Computed properties of Ga7P3As4 (R3m)

The starting structure is that of GaAs (F-43m), with 3/7 of the As replaced by P in one ordered arrangement.

Structure relaxed by r2SCAN in a DFT program. Also run on that structure: the hybrid HSE06.

Computing times, on virtual CPUs of a shared AMD EPYC server
Method | k-points | One run
r2SCAN | 8×8×8 | 2.2 min on 2 CPUs
r2SCAN+rVV10 | 8×8×8 | 98 s on 2 CPUs
HISS | 4×4×4 | 97 s on 4 CPUs
HSE06 | 4×4×4 | 2.1 min on 4 CPUs
One run is the wall time to compute the 14-atom cell from scratch, at fixed geometry with those k-points, plus any analysis of its bands, orbitals and charges, which differs between methods. Semilocal runs correct the energies, forces and stresses of HSE06 for a coarse k-mesh, and a single run's time leaves them out.

The formation energy's elemental references include orthorhombic P. For the thermal conductivity, force constants were fitted to randomly displaced supercells, with k-meshes of their own, for the phonons' Boltzmann equation with three-phonon, four-phonon and isotope scattering. The crystal is perfect, ordered and at its 0 K volume, and conduction and scattering by electrons are left out. With r2SCAN or PBEsol, half of about 90 measured crystals came within a fifth and nine in ten within a factor of 2, not counting the softest and most anharmonic, for which no value is given. A random alloy can conduct several times less than an ordered one, and tens of times less if its masses differ widely. A learned potential lacks long-range dipole forces, and is typically 10 to 25% from DFT. The HSE06 k-mesh is coarse, which can put its gap about 0.05 eV off.

Trigonal, R3m (No. 160, hexagonal axes), with a = 3.941 Å, c = 67.598 Å
P 3a (0, 0, 0.4658), 3a (0, 0, 0.1786), 3a (0, 0, 0.8914)
Ga 3a (0, 0, 0.0000), 3a (0, 0, 0.7154), 3a (0, 0, 0.4308), 3a (0, 0, 0.1436), 3a (0, 0, 0.8564), 3a (0, 0, 0.5692), 3a (0, 0, 0.2846)
As 3a (0, 0, 0.0362), 3a (0, 0, 0.7516), 3a (0, 0, 0.6055), 3a (0, 0, 0.3208)

At 0 K, r2SCAN finds no imaginary vibration at the zone centre.

Method | Band gap (eV) | Formation energy (eV/atom) | Volume per atom (Å³) | Mean lattice thermal conductivity at 300 K (W/(m K))
r2SCAN | 1.28 | −0.479 | 21.65 | 31.6
HSE06 | 1.72 | n/a | n/a | n/a

In r2SCAN the gap is direct; the valence edge is mainly As p; the conduction edge is mainly Ga s and P s. The machine-learned potential PET-OMAD-S disagrees on the formation energy, giving −0.343 eV/atom. PBEsol in a DFT program disagrees on the formation energy, giving −0.347 eV/atom.

The measured highest zone-centre phonon is 362 cm⁻¹ (quoted by Elmahjoubi et al., 2024; on samples of about this composition whose sites are disordered), while r2SCAN gives 377 cm⁻¹.